Relaxed structures: W3MoS5Te3

In W3MoS5Te3, one W atom in 9 (site 1 of 3) was replaced by Sc, Nb or Sb. All runs used one cell of 36 atoms, in which the atoms and the lattice relaxed.

W3MoS5Te3 (P3m1), relaxed in r2SCAN+rVV10:
{"group": "P3m1", "cell": {"a": 3.294, "c": 26.339}, "sites": [["Mo", "1a", 0, 0, 0.6215], ["S", "1a", 0, 0, 0.3075], ["S", "1a", 0, 0, 0.4232], ["S", "1a", 0, 0, 0.819], ["S", "1c", "2/3", "1/3", 0.0743], ["S", "1c", "2/3", "1/3", 0.1896], ["Te", "1a", 0, 0, 0.9486], ["Te", "1c", "2/3", "1/3", 0.5496], ["Te", "1c", "2/3", "1/3", 0.6937], ["W", "1a", 0, 0, 0.132], ["W", "1c", "2/3", "1/3", 0.3653], ["W", "1c", "2/3", "1/3", 0.8757]]}

Sc substituting for W (site 1 of 3) in W3MoS5Te3 (P3m1), 1 in 9, spin-polarized, relaxed in r2SCAN+rVV10:
{"group": "P31m", "cell": {"a": 5.747, "c": 26.263}, "sites": [["Mo", "3c", 0, 0.6666, 0.6227], ["S", "1a", 0, 0, 0.0751], ["S", "1a", 0, 0, 0.1905], ["S", "2b", "1/3", "2/3", 0.0751], ["S", "2b", "1/3", "2/3", 0.1906], ["S", "3c", 0, 0.6428, 0.8156], ["S", "3c", 0, 0.6667, 0.424], ["S", "3c", 0, 0.6667, 0.3086], ["Sc", "1a", 0, 0, 0.867], ["Te", "1a", 0, 0, 0.5508], ["Te", "1a", 0, 0, 0.6947], ["Te", "2b", "1/3", "2/3", 0.5508], ["Te", "2b", "1/3", "2/3", 0.6947], ["Te", "3c", 0, 0.6632, 0.9475], ["W", "1a", 0, 0, 0.3663], ["W", "2b", "1/3", "2/3", 0.3663], ["W", "2b", "1/3", "2/3", 0.8733], ["W", "3c", 0, 0.6666, 0.1329]]}

Sc substituting for W (site 1 of 3) in W3MoS5Te3 (P3m1), 1 in 9, spin-polarized, relaxed in rVV10 (doubtful):
{"group": "P31m", "cell": {"a": 5.825, "c": 26.335}, "sites": [["Mo", "3c", 0, 0.3334, 0.3782], ["S", "1a", 0, 0, 0.8081], ["S", "1a", 0, 0, 0.9248], ["S", "2b", "1/3", "2/3", 0.8081], ["S", "2b", "1/3", "2/3", 0.9248], ["S", "3c", 0, "1/3", 0.5757], ["S", "3c", 0, 0.3333, 0.6924], ["S", "3c", 0, 0.3553, 0.1848], ["Sc", "1a", 0, 0, 0.1335], ["Te", "1a", 0, 0, 0.305], ["Te", "1a", 0, 0, 0.4512], ["Te", "2b", "1/3", "2/3", 0.305], ["Te", "2b", "1/3", "2/3", 0.4512], ["Te", "3c", 0, 0.3342, 0.0507], ["W", "1a", 0, 0, 0.6341], ["W", "2b", "1/3", "2/3", 0.1262], ["W", "2b", "1/3", "2/3", 0.6341], ["W", "3c", 0, 0.3334, 0.8664]]}

Nb substituting for W (site 1 of 3) in W3MoS5Te3 (P3m1), 1 in 9, relaxed in r2SCAN+rVV10:
{"group": "P31m", "cell": {"a": 5.73, "c": 26.163}, "sites": [["Mo", "3c", 0, 0.6666, 0.6237], ["Nb", "1a", 0, 0, 0.8719], ["S", "1a", 0, 0, 0.0734], ["S", "1a", 0, 0, 0.1896], ["S", "2b", "1/3", "2/3", 0.0735], ["S", "2b", "1/3", "2/3", 0.1896], ["S", "3c", 0, 0.6588, 0.8164], ["S", "3c", 0, 0.6667, 0.4244], ["S", "3c", 0, 0.6667, 0.3083], ["Te", "1a", 0, 0, 0.5514], ["Te", "1a", 0, 0, 0.6959], ["Te", "2b", "1/3", "2/3", 0.5514], ["Te", "2b", "1/3", "2/3", 0.696], ["Te", "3c", 0, 0.6629, 0.9467], ["W", "1a", 0, 0, 0.3663], ["W", "2b", "1/3", "2/3", 0.3663], ["W", "2b", "1/3", "2/3", 0.8723], ["W", "3c", 0, 0.6667, 0.1316]]}

Nb substituting for W (site 1 of 3) in W3MoS5Te3 (P3m1), 1 in 9, relaxed in rVV10:
{"group": "P31m", "cell": {"a": 5.816, "c": 26.233}, "sites": [["Mo", "3c", 0, 0.3333, 0.3771], ["Nb", "1a", 0, 0, 0.1271], ["S", "1a", 0, 0, 0.8091], ["S", "1a", 0, 0, 0.9264], ["S", "2b", "1/3", "2/3", 0.809], ["S", "2b", "1/3", "2/3", 0.9263], ["S", "3c", 0, 0.3333, 0.6934], ["S", "3c", 0, 0.3333, 0.5762], ["S", "3c", 0, 0.3408, 0.1832], ["Te", "1a", 0, 0, 0.3037], ["Te", "1a", 0, 0, 0.4505], ["Te", "2b", "1/3", "2/3", 0.3037], ["Te", "2b", "1/3", "2/3", 0.4505], ["Te", "3c", 0, 0.3366, 0.0513], ["W", "1a", 0, 0, 0.6348], ["W", "2b", "1/3", "2/3", 0.1268], ["W", "2b", "1/3", "2/3", 0.6348], ["W", "3c", 0, 0.3333, 0.8676]]}

Sb substituting for W (site 1 of 3) in W3MoS5Te3 (P3m1), 1 in 9, relaxed in r2SCAN+rVV10:
{"group": "P31m", "cell": {"a": 5.732, "c": 26.654}, "sites": [["Mo", "3c", 0, 0.668, 0.6187], ["S", "1a", 0, 0, 0.0787], ["S", "1a", 0, 0, 0.1927], ["S", "2b", "1/3", "2/3", 0.0789], ["S", "2b", "1/3", "2/3", 0.1928], ["S", "3c", 0, 0.6216, 0.8147], ["S", "3c", 0, 0.6666, 0.4232], ["S", "3c", 0, 0.6667, 0.3092], ["Sb", "1a", 0, 0, 0.8607], ["Te", "1a", 0, 0, 0.5475], ["Te", "1a", 0, 0, 0.6902], ["Te", "2b", "1/3", "2/3", 0.5479], ["Te", "2b", "1/3", "2/3", 0.6894], ["Te", "3c", 0, 0.6573, 0.9522], ["W", "1a", 0, 0, 0.3662], ["W", "2b", "1/3", "2/3", 0.3662], ["W", "2b", "1/3", "2/3", 0.8762], ["W", "3c", 0, 0.6666, 0.1358]]}

Sb substituting for W (site 1 of 3) in W3MoS5Te3 (P3m1), 1 in 9, relaxed in rVV10:
{"group": "P31m", "cell": {"a": 5.825, "c": 26.7}, "sites": [["Mo", "3c", 0, 0.6685, 0.3816], ["S", "1a", 0, 0, 0.8059], ["S", "1a", 0, 0, 0.921], ["S", "2b", "1/3", "2/3", 0.8058], ["S", "2b", "1/3", "2/3", 0.921], ["S", "3c", 0, 0.6091, 0.1864], ["S", "3c", 0, 0.6666, 0.5767], ["S", "3c", 0, 0.6667, 0.6918], ["Sb", "1a", 0, 0, 0.145], ["Te", "1a", 0, 0, 0.3089], ["Te", "1a", 0, 0, 0.4539], ["Te", "2b", "1/3", "2/3", 0.3098], ["Te", "2b", "1/3", "2/3", 0.4534], ["Te", "3c", 0, 0.6666, 0.0461], ["W", "1a", 0, 0, 0.6342], ["W", "2b", "1/3", "2/3", 0.1224], ["W", "2b", "1/3", "2/3", 0.6342], ["W", "3c", 0, 0.6665, 0.8634]]}
